Crystal record: Mg2AuSn (F-43m)

Mg2AuSn was modelled from Li2AuSn (F-43m) by replacing Li by Mg.

How was it computed?
Structure relaxed by r2SCAN in the program VASP. Relaxed separately: PBEsol (VASP) and the machine-learned potential PET-MAD-S 1.6.

Computing times, on virtual CPUs of a shared Intel Xeon server
Method | k-points | One run
r2SCAN (VASP) | 10×10×10 | 74 s on 1 CPU
PBEsol (VASP) | 10×10×10 | 29 s on 1 CPU
PET-MAD-S 1.6 | n/a | under 1 s on 1 CPU
One run is the wall time to compute the 4-atom cell from scratch, at fixed geometry with those k-points, plus any analysis of its bands, orbitals and charges, which differs between methods.

A machine-learned potential finds that this structure, once disturbed, distorts and gains at least 164 meV per atom. The Fermi velocity is from interpolated bands, which at times puts it 10 to 20% too low. The density of states is a broadened average over interpolated bands, and can be 20% or more from the value at the Fermi level itself.

Where are the atoms?
The crystal is cubic (F-43m). Its primitive cell in POSCAR format:
Mg2AuSn
1.0
0 3.453 3.453
3.453 0 3.453
3.453 3.453 0
Mg Sn Au
2 1 1
Direct
0.5 0.5 0.5
0.25 0.25 0.25
0 0 0
0.75 0.75 0.75

What does the calculation predict?
Property | r2SCAN | PBEsol | PET-MAD-S 1.6
Formation energy (eV/atom) | −0.090 | −0.163 | −0.106
Volume per atom (Å³) | 20.59 | 20.38 | 20.58
Density of states at E_F (states/eV per atom) | 0.47 | 0.49 | n/a
Mean Fermi velocity (10⁵ m/s) | 10.0 | 9.6 | n/a

It has no band gap in r2SCAN.

What is known of its stability?
At 0 K, PET-MAD-S 1.6 finds it unstable against strain.